Computed properties of K3InH2F4 (C2/m)

This crystal was built from K3ScF6 (C2/m) by replacing 33.3% of the F by H in an ordered pattern, then replacing Sc by In.

Structure relaxed by HSE06 in our DFT code. Relaxed separately: r2SCAN (our DFT code), the machine-learned potential PET-MAD-S 1.6 and r2SCAN+rVV10 (our DFT code).

Computing times, on virtual CPUs of a shared AMD EPYC server
Method | k-points | One run
HSE06 (our DFT code) | 5×5×5 | 61 s on 2 CPUs
r2SCAN (our DFT code) | 5×5×5 | 45 s on 1 CPU
r2SCAN+rVV10 (our DFT code) | 5×5×5 | 31 s on 1 CPU
TM (VASP) | 5×5×5 | not given
B3PW91 (VASP) | 3×3×3 | not given
HSE06+BSE (VASP) | 5×5×5 | not given
PET-MAD-S 1.6 | n/a | under 1 s on 1 CPU
One run is the wall time to compute the 10-atom cell from scratch, at fixed geometry with those k-points, plus any analysis of its bands, orbitals and charges, which differs between methods. The time of a method with +BSE in its name includes its semilocal bands and screening, but not the run whose gap it borrows.

A machine-learned potential finds that this structure, once disturbed, distorts and gains at least 13 meV per atom.

The crystal is monoclinic (C2/m). Its primitive cell in POSCAR format:
K3InH2F4
1.0
5.5548 -3.3003 -0.2195
5.5548 3.3003 -0.2195
-3.9429 0 5.1868
H F K In
2 4 3 1
Direct
0.3047 0.3047 0.1967
0.6953 0.6953 0.8033
0.7935 0.3316 0.3359
0.2065 0.6684 0.6641
0.6684 0.2065 0.6641
0.3316 0.7935 0.3359
0 0 0
0.2585 0.2585 0.7172
0.7415 0.7415 0.2828
0.5 0.5 0.5

In has 4 F at 2.21 and 2 H at 1.78 Å.

Property | HSE06 | r2SCAN | PET-MAD-S 1.6 | r2SCAN+rVV10
Band gap (eV) | 6.54 | 5.72 | n/a | 5.70
Formation energy (eV/atom) | −1.978 | −2.092 | −2.107 | −2.114
Volume per atom (Å³) | 18.45 | 17.77 | 17.69 | 17.20
Harmonic-mean hole mass (m_e) | n/a | n/a | n/a | 2.38
Highest TO phonon at Γ (cm⁻¹) | n/a | n/a | 1671 | n/a

In HSE06 the gap is nearly direct. Excitons were added by the Bethe-Salpeter equation (HSE06+BSE, in VASP), on PBEsol bands moved rigidly to the gap of HSE06. In tests, such excitons' binding energies lay up to 35% above those of published calculations. The ions are held still. In a polar crystal their screening weakens the real binding, at times severalfold if it is well under 1 eV. The equation's k-mesh and limited bands can put its refractive index 5% off, or 10% near the absorption edge. HSE06's gap is often 1 to 3 eV too narrow in a wide-gap crystal, and about 1 eV in a thin film, which puts the excitons too low by as much, and an index up to 15% too high. In HSE06+BSE, the lowest direct exciton's binding energy is 1.60 eV, the lowest bright exciton's energy is 5.05 eV and the mean refractive index at 589 nm is 1.60. The binding energy counts from the smallest direct gap, and that exciton is dark or weak.

At 0 K, PBEsol in our DFT code finds it unstable against strain.